Relaxed structures: Cs4TlF5

In Cs4TlF5, every Tl atom was replaced by K or In. Each began in the structure of Cs4TlF5, and the atoms and the lattice relaxed within its symmetry.

Cs4TlF5 (I4), relaxed in r2SCAN-L (VASP):
{"group": "I4", "cell": {"a": 9.274, "c": 6.012}, "sites": [["Cs", "8c", 0.0993, 0.2966, 0.9941], ["F", "2a", 0, 0, 0.1106], ["F", "8c", 0.094, 0.2896, 0.4921], ["Tl", "2a", 0, 0, 0.5098]]}

Cs4KF5 (I4), relaxed in PBEsol (our DFT code):
{"group": "I4", "cell": {"a": 9.217, "c": 5.862}, "sites": [["Cs", "8c", 0.0984, 0.2983, 0.0056], ["F", "2a", 0, 0, 0.0184], ["F", "8c", 0.0931, 0.2784, 0.5062], ["K", "2a", 0, 0, 0.4992]]}

Cs4InF5 (I4), unstable to distortion according to a learned potential, relaxed in PBEsol (our DFT code):
{"group": "I4", "cell": {"a": 9.094, "c": 6.036}, "sites": [["Cs", "8c", 0.0987, 0.294, 0.989], ["F", "2a", 0, 0, 0.1611], ["F", "8c", 0.0908, 0.2849, 0.4818], ["In", "2a", 0, 0, 0.5207]]}

Cs4InF5 (I4), unstable to distortion according to a learned potential, relaxed in r2SCAN-L (VASP):
{"group": "I4", "cell": {"a": 9.145, "c": 6.079}, "sites": [["Cs", "8c", 0.0975, 0.2942, 0.9887], ["F", "2a", 0, 0, 0.1667], ["F", "8c", 0.0909, 0.284, 0.48], ["In", "2a", 0, 0, 0.5235]]}
